HfZrGe2N4O2 (P1)

This crystal was modelled from HfGeN2O (Cc; itself made from Ge2N2O by substitution) by making a 1 + 1 superlattice of Hf and Zr (001) planes (on the ordered crystal's own axes).

How was it computed?
r2SCAN: meta-GGA DFT (VASP), gave the structure
G0W0@r2SCAN: many-body GW (VASP), at the r2SCAN geometry

Computing times, on virtual CPUs of a shared AMD EPYC server
Method | k-points | One run
r2SCAN (VASP) | 4×5×5 | 5 min on 4 CPUs
TPSS (VASP) | 4×5×5 | 4.7 min on 4 CPUs
HSE06 (VASP) | 3×3×3 | 17 min on 16 CPUs
G0W0@r2SCAN (VASP) | 2×2×2 | 7.2 min on 16 CPUs
evGW0@r2SCAN (VASP) | 2×2×2 | 9.5 min on 16 CPUs
One run is the wall time to compute the 10-atom cell from scratch, at fixed geometry with those k-points, plus any analysis of its bands, orbitals and charges, which differs between methods. Semilocal runs correct the energies, forces and stresses of HSE06 (VASP) for a coarse k-mesh, and a single run's time leaves them out.

The G0W0@r2SCAN gap is rough, as its basis and k-mesh aren't fully converged.

Where are the atoms?
The crystal is triclinic (P1). Its primitive cell in extended XYZ format, in Å:
10
Lattice="0.0269 -0.0345 -5.4282 2.7771 -5.2966 -0.0098 -5.9765 0.0057 -0.0079" pbc="T T T"
N 1.152 -3.621 -1.055
N -4.415 -1.904 -4.067
N 0.579 -4.702 -3.774
N -3.566 -0.554 -1.367
O -0.683 -1.018 -1.774
O -2.6 -4.169 -4.542
Ge 0.786 -5.155 -2.015
Ge 1.716 -3.613 -4.729
Zr -3.867 -0.072 -4.823
Hf -4.949 -1.837 -2.103

What is known of its stability?
At 0 K, the machine-learned potential MACE-MPA-0+D3(BJ) finds a vibration that is very soft or unstable.

What does the calculation predict?
Property | Method and value
Band gap (eV) | r2SCAN gives 3.89, G0W0@r2SCAN gives 4.89
Formation energy (eV/atom) | r2SCAN gives −1.445
Volume per atom (Å³) | r2SCAN gives 17.17
Harmonic-mean electron mass (m_e) | r2SCAN gives 2.384

In r2SCAN the gap is indirect; the valence edge is mainly N p. The self-consistent evGW0@r2SCAN in the program VASP gives a band gap of 4.97 eV. The machine-learned potential MACE-MPA-0+D3(BJ) disagrees on the volume per atom, giving 15.93 Å³. TASK in the program GPAW has no result, as it didn't converge within the allowed steps. The hybrid M05-2X in the program VASP has no result, as it failed a test of convergence.